Relaxed structures: InGaN2

A uniaxial stress strained InGaN2 along [0001]. Positive strain is tensile. Indices refer to the conventional cell of the ordered crystal (P3m1). The atoms and the rest of the lattice relaxed, so that the only stress is the imposed one.

InGaN2 (P3m1), relaxed in r2SCAN-L (VASP):
{"group": "P3m1", "cell": {"a": 3.374, "c": 5.525}, "sites": [["Ga", "1a", 0, 0, 0.0021], ["In", "1b", "1/3", "2/3", 0.5002], ["N", "1a", 0, 0, 0.3517], ["N", "1b", "1/3", "2/3", 0.8959]]}

InGaN2 (P3m1), relaxed in r2SCANh (VASP):
{"group": "P3m1", "cell": {"a": 3.357, "c": 5.49}, "sites": [["Ga", "1a", 0, 0, 0.0024], ["In", "1b", "1/3", "2/3", 0.4998], ["N", "1a", 0, 0, 0.3525], ["N", "1b", "1/3", "2/3", 0.8953]]}

InGaN2 (P3m1), -1% uniaxial strain along [0001], relaxed in r2SCAN (VASP):
{"group": "P3m1", "cell": {"a": 3.374, "c": 5.455}, "sites": [["Ga", "1a", 0, 0, 0.0015], ["In", "1b", "1/3", "2/3", 0.4987], ["N", "1a", 0, 0, 0.3534], ["N", "1b", "1/3", "2/3", 0.8964]]}

InGaN2 (P3m1), -1% uniaxial strain along [0001], relaxed in PBEsol (Quantum ESPRESSO):
{"group": "P3m1", "cell": {"a": 3.36, "c": 5.438}, "sites": [["Ga", "1a", 0, 0, 0.0009], ["In", "1b", "1/3", "2/3", 0.4993], ["N", "1a", 0, 0, 0.3538], ["N", "1b", "1/3", "2/3", 0.896]]}

InGaN2 (P3m1), -1% uniaxial strain along [0001], relaxed in r2SCAN-L (VASP):
{"group": "P3m1", "cell": {"a": 3.383, "c": 5.47}, "sites": [["Ga", "1a", 0, 0, 0.0012], ["In", "1b", "1/3", "2/3", 0.4988], ["N", "1a", 0, 0, 0.353], ["N", "1b", "1/3", "2/3", 0.8969]]}

InGaN2 (P3m1), -1% uniaxial strain along [0001], relaxed in HSE06 (VASP):
{"group": "P3m1", "cell": {"a": 3.368, "c": 5.433}, "sites": [["Ga", "1a", 0, 0, 0.0015], ["In", "1b", "1/3", "2/3", 0.4982], ["N", "1a", 0, 0, 0.3544], ["N", "1b", "1/3", "2/3", 0.8959]]}

InGaN2 (P3m1), -1% uniaxial strain along [0001], relaxed in r2SCANh (VASP):
{"group": "P3m1", "cell": {"a": 3.365, "c": 5.435}, "sites": [["Ga", "1a", 0, 0, 0.0014], ["In", "1b", "1/3", "2/3", 0.4985], ["N", "1a", 0, 0, 0.3538], ["N", "1b", "1/3", "2/3", 0.8963]]}

InGaN2 (P3m1), -2% uniaxial strain along [0001], relaxed in r2SCAN (VASP):
{"group": "P3m1", "cell": {"a": 3.384, "c": 5.399}, "sites": [["Ga", "1a", 0, 0, 0.0003], ["In", "1b", "1/3", "2/3", 0.4973], ["N", "1a", 0, 0, 0.3548], ["N", "1b", "1/3", "2/3", 0.8976]]}

InGaN2 (P3m1), -2% uniaxial strain along [0001], relaxed in PBEsol (Quantum ESPRESSO):
{"group": "P3m1", "cell": {"a": 3.37, "c": 5.383}, "sites": [["Ga", "1a", 0, 0, 0.9998], ["In", "1b", "1/3", "2/3", 0.4978], ["N", "1a", 0, 0, 0.3553], ["N", "1b", "1/3", "2/3", 0.8971]]}

InGaN2 (P3m1), -2% uniaxial strain along [0001], relaxed in r2SCAN-L (VASP):
{"group": "P3m1", "cell": {"a": 3.393, "c": 5.414}, "sites": [["Ga", "1a", 0, 0, 0.0004], ["In", "1b", "1/3", "2/3", 0.4975], ["N", "1a", 0, 0, 0.3543], ["N", "1b", "1/3", "2/3", 0.8978]]}

InGaN2 (P3m1), -2% uniaxial strain along [0001], relaxed in HSE06 (VASP):
{"group": "P3m1", "cell": {"a": 3.375, "c": 5.378}, "sites": [["Ga", "1a", 0, 0, 0.0004], ["In", "1b", "1/3", "2/3", 0.4968], ["N", "1a", 0, 0, 0.3558], ["N", "1b", "1/3", "2/3", 0.897]]}

InGaN2 (P3m1), -2% uniaxial strain along [0001], relaxed in r2SCANh (VASP):
{"group": "P3m1", "cell": {"a": 3.375, "c": 5.38}, "sites": [["Ga", "1a", 0, 0, 0.0004], ["In", "1b", "1/3", "2/3", 0.497], ["N", "1a", 0, 0, 0.3552], ["N", "1b", "1/3", "2/3", 0.8974]]}

InGaN2 (P3m1), -3% uniaxial strain along [0001], relaxed in r2SCAN (VASP):
{"group": "P3m1", "cell": {"a": 3.394, "c": 5.344}, "sites": [["Ga", "1a", 0, 0, 0.999], ["In", "1b", "1/3", "2/3", 0.4957], ["N", "1a", 0, 0, 0.3564], ["N", "1b", "1/3", "2/3", 0.8989]]}

InGaN2 (P3m1), -3% uniaxial strain along [0001], relaxed in PBEsol (Quantum ESPRESSO):
{"group": "P3m1", "cell": {"a": 3.38, "c": 5.328}, "sites": [["Ga", "1a", 0, 0, 0.9986], ["In", "1b", "1/3", "2/3", 0.4962], ["N", "1a", 0, 0, 0.3568], ["N", "1b", "1/3", "2/3", 0.8985]]}

InGaN2 (P3m1), -3% uniaxial strain along [0001], relaxed in r2SCAN-L (VASP):
{"group": "P3m1", "cell": {"a": 3.404, "c": 5.359}, "sites": [["Ga", "1a", 0, 0, 0.9991], ["In", "1b", "1/3", "2/3", 0.496], ["N", "1a", 0, 0, 0.3559], ["N", "1b", "1/3", "2/3", 0.8991]]}

InGaN2 (P3m1), -3% uniaxial strain along [0001], relaxed in HSE06 (VASP):
{"group": "P3m1", "cell": {"a": 3.387, "c": 5.323}, "sites": [["Ga", "1a", 0, 0, 0.9992], ["In", "1b", "1/3", "2/3", 0.4952], ["N", "1a", 0, 0, 0.3573], ["N", "1b", "1/3", "2/3", 0.8983]]}

InGaN2 (P3m1), -3% uniaxial strain along [0001], relaxed in r2SCANh (VASP):
{"group": "P3m1", "cell": {"a": 3.385, "c": 5.325}, "sites": [["Ga", "1a", 0, 0, 0.9992], ["In", "1b", "1/3", "2/3", 0.4953], ["N", "1a", 0, 0, 0.3568], ["N", "1b", "1/3", "2/3", 0.8987]]}

InGaN2 (P3m1), -3% uniaxial strain along [0001], other dimensions held, relaxed in r2SCAN (VASP):
{"group": "P3m1", "cell": {"a": 3.365, "c": 5.344}, "sites": [["Ga", "1a", 0, 0, 0.9993], ["In", "1b", "1/3", "2/3", 0.4971], ["N", "1a", 0, 0, 0.3552], ["N", "1b", "1/3", "2/3", 0.8985]]}

InGaN2 (P3m1), -3% uniaxial strain along [0001], other dimensions held, relaxed in PBEsol (Quantum ESPRESSO):
{"group": "P3m1", "cell": {"a": 3.351, "c": 5.328}, "sites": [["Ga", "1a", 0, 0, 0.9988], ["In", "1b", "1/3", "2/3", 0.4976], ["N", "1a", 0, 0, 0.3556], ["N", "1b", "1/3", "2/3", 0.898]]}

InGaN2 (P3m1), -3% uniaxial strain along [0001], other dimensions held, relaxed in r2SCAN-L (VASP):
{"group": "P3m1", "cell": {"a": 3.374, "c": 5.359}, "sites": [["Ga", "1a", 0, 0, 0.9992], ["In", "1b", "1/3", "2/3", 0.4975], ["N", "1a", 0, 0, 0.3546], ["N", "1b", "1/3", "2/3", 0.8987]]}

InGaN2 (P3m1), -3% uniaxial strain along [0001], other dimensions held, relaxed in HSE06 (VASP):
{"group": "P3m1", "cell": {"a": 3.359, "c": 5.323}, "sites": [["Ga", "1a", 0, 0, 0.9994], ["In", "1b", "1/3", "2/3", 0.4965], ["N", "1a", 0, 0, 0.3562], ["N", "1b", "1/3", "2/3", 0.898]]}

InGaN2 (P3m1), -3% uniaxial strain along [0001], other dimensions held, relaxed in r2SCANh (VASP):
{"group": "P3m1", "cell": {"a": 3.357, "c": 5.325}, "sites": [["Ga", "1a", 0, 0, 0.9995], ["In", "1b", "1/3", "2/3", 0.4968], ["N", "1a", 0, 0, 0.3555], ["N", "1b", "1/3", "2/3", 0.8983]]}
